Relaxed structures: Sr2TiMnO6

The Ti and Mn atoms of Sr2TiMnO6 were arranged in different patterns on the sites that they share. All patterns used one cell of 20 atoms with 4 of these sites, and the atoms and the lattice relaxed.

Sr2TiMnO6 (P4/mmm), P4/mmm order with 67% unlike pairs, spin-polarized, relaxed in LDA (VASP):
{"group": "P4/mmm", "cell": {"a": 5.357, "c": 3.823}, "sites": [["Mn", "1a", 0, 0, 0], ["O", "1b", 0, 0, 0.5], ["O", "1d", 0.5, 0.5, 0.5], ["O", "4j", 0.2455, 0.2455, 0], ["Sr", "2e", 0, 0.5, 0.5], ["Ti", "1c", 0.5, 0.5, 0]]}

Sr2TiMnO6 (P4/mmm), P4/mmm order with 33% unlike pairs, spin-polarized, relaxed in LDA (VASP):
{"group": "P4/mmm", "cell": {"a": 3.815, "c": 7.569}, "sites": [["Mn", "1c", 0.5, 0.5, 0], ["O", "2e", 0, 0.5, 0.5], ["O", "2f", 0, 0.5, 0], ["O", "2h", 0.5, 0.5, 0.2437], ["Sr", "2g", 0, 0, 0.2435], ["Ti", "1d", 0.5, 0.5, 0.5]]}
